Crystal record: Au2MgSiSeTe3 (P1)

Au2MgSiSeTe3 was derived from Ag2HgSiSeTe3 (Cm) by rearranging the Si and Ag atoms into a pattern of space group P1, then replacing Ag by Au, then replacing Hg by Mg.

How was it computed?
PBEsol: plane-wave DFT (GPAW), gave the structure
HSE06: hybrid DFT (VASP), at the PBEsol geometry

Computing times, on virtual CPUs of a shared AMD EPYC server
Method | k-points | One run
PBEsol (GPAW) | 4×4×3 | 5.8 min on 8 CPUs
TPSSh (VASP) | 2×2×2 | not given
HSE06 (VASP) | 3×3×2 | not given
One run is the wall time to compute the 16-atom cell from scratch, at fixed geometry with those k-points, plus any analysis of its bands, orbitals and charges, which differs between methods. Semilocal runs correct the energies, forces and stresses of HSE06 (VASP) for a coarse k-mesh, and a single run's time leaves them out.

An atom moved by 2.1 Å as the cell relaxed, so its bonds may not be those that it was built with. The cell's proportions changed by 37% as it relaxed. Spin-orbit coupling is left out of the properties listed below, though the crystal holds Te. The HSE06 k-mesh is coarse, which can put its gap about 0.05 eV off.

Where are the atoms?
The crystal is triclinic (P1). Its primitive cell in extended XYZ format, in Å:
16
Lattice="0.3502 -5.3081 4.7283 0.2691 4.9457 4.5434 -9.4342 0.1203 -0.3773" pbc="T T T"
Si -2.406 0.228 2.269
Si -4.294 2.593 4.436
Au -7.26 0.96 7.181
Au -9.047 -2.405 4.833
Au -5.23 -3.899 4.488
Au -8.228 2.351 3.083
Se -4.314 0.432 3.583
Se -8.761 -0.48 8.489
Te -0.325 0.004 3.744
Te -3.789 -0.786 7.544
Te -6.565 -1.926 5.601
Te -2.263 2.725 5.972
Te -6.636 2.678 5.374
Te -2.199 -3.193 5.328
Mg -7.787 0.473 1.162
Mg -1.058 -1.95 7.653

What does the calculation predict?
Band gap (eV): PBEsol gives 0.82, HSE06 gives 1.41
Formation energy (eV/atom): PBEsol gives −0.199
Volume per atom (Å³): PBEsol gives 27.93

In PBEsol the gap is indirect; the valence edge is mainly Te p and Au d. The machine-learned potential PET-MAD-S 1.6 disagrees on the volume per atom, giving 30.29 Å³. r2SCAN in the program VASP has no result, as its relaxation didn't settle in 14 steps.

What is known of its stability?
At 0 K, the machine-learned potential PET-MAD-S 1.6 finds no imaginary vibration in a supercell of 64 atoms.